Sr2CaMoO6 (I4/m)

This crystal was modelled from Sr2MgMoO6 (I4/m) by replacing Mg by Ca.

Method
Structure relaxed by PBEsol in the program VASP. Also run on that structure: the hybrid HSE06@PBE (GPAW). Relaxed separately: the machine-learned potential PET-OMAD-S.

Computing times, on virtual CPUs of a shared Intel Xeon (Granite Rapids) server
Method | k-points | One run
PBEsol (VASP) | 6×6×6 | not given
r2SCAN+D3(BJ) (our DFT code) | 6×6×6 | 32 s on 1 CPU
HSE06@PBE (GPAW) | 3×3×3 | not given
PET-OMAD-S | n/a | under 1 s on 1 CPU
One run is the wall time to compute the 10-atom cell from scratch, at fixed geometry with those k-points, plus any analysis of its bands, orbitals and charges, which differs between methods.

A machine-learned potential finds that this structure, once disturbed, distorts and gains at least 9 meV per atom. The HSE06@PBE k-mesh misses a band edge, which was reached by a step of 0.15 eV along the PBEsol bands.

Structure
data_Sr2CaMoO6
_symmetry_space_group_name_H-M 'I4/m'
_symmetry_Int_Tables_number 87
_cell_length_a 5.715
_cell_length_b 5.715
_cell_length_c 8.329
_cell_angle_alpha 90
_cell_angle_beta 90
_cell_angle_gamma 90
loop_
_atom_site_label
_atom_site_fract_x
_atom_site_fract_y
_atom_site_fract_z
O1 0 0 0.2311
O2 0.2939 0.1611 0
Ca1 0 0 0.5
Sr1 0 0.5 0.25
Mo1 0 0 0

Stability
At 0 K, PBEsol finds it unstable, with imaginary vibration at the zone centre (down to 85i cm⁻¹).

Properties
Property | Method and value
Band gap (eV) | PBEsol gives 2.31, HSE06@PBE gives 4.18
Formation energy (eV/atom) | PBEsol gives −2.790
Volume per atom (Å³) | PBEsol gives 13.60, PET-OMAD-S gives 13.55
Mean static permittivity | PBEsol gives 37.4
Harmonic-mean electron mass (m_e) | PBEsol gives 0.946
Mean electronic permittivity | PBEsol gives 4.81

In PBEsol the gap is indirect; the valence edge is mainly O p; the conduction edge is mainly Mo d.

Experiment
A sample of this composition has been made, with a cell that fits P21/c (Prior et al., 2005).